Relaxed structures: NaCrO2

In NaCrO2, every Na atom was replaced by Li, K, Ag or Au. Each began in the structure of NaCrO2, and the atoms and the lattice relaxed within its symmetry.

AgCrO2 (P2/m), spin-polarized, relaxed in PBEsol (Quantum ESPRESSO):
{"group": "P2/m", "cell": {"a": 4.974, "b": 2.961, "c": 6.447, "beta": 103.83}, "sites": [["Ag", "1f", 0, 0.5, 0.5], ["Ag", "1g", 0.5, 0, 0.5], ["Cr", "1a", 0, 0, 0], ["Cr", "1e", 0.5, 0.5, 0], ["O", "2m", 0.3891, 0, 0.1637], ["O", "2n", 0.1107, 0.5, 0.8368]]}

AuCrO2 (C2/m), spin-polarized, relaxed in PBEsol (Quantum ESPRESSO):
{"group": "C2/m", "cell": {"a": 5.006, "b": 2.975, "c": 6.415, "beta": 104.21}, "sites": [["Au", "2d", 0, 0.5, 0.5], ["Cr", "2a", 0, 0, 0], ["O", "4i", 0.1103, 0.5, 0.837]]}

AgCrO2 (C2/m), held on the lattice of NaCrO2, spin-polarized, relaxed in PBEsol (Quantum ESPRESSO):
{"group": "C2/m", "cell": {"a": 5.045, "b": 2.981, "c": 5.603, "beta": 108.05}, "sites": [["Ag", "2d", 0, 0.5, 0.5], ["Cr", "2a", 0, 0, 0], ["O", "4i", 0.2255, 0.5, 0.182]]}
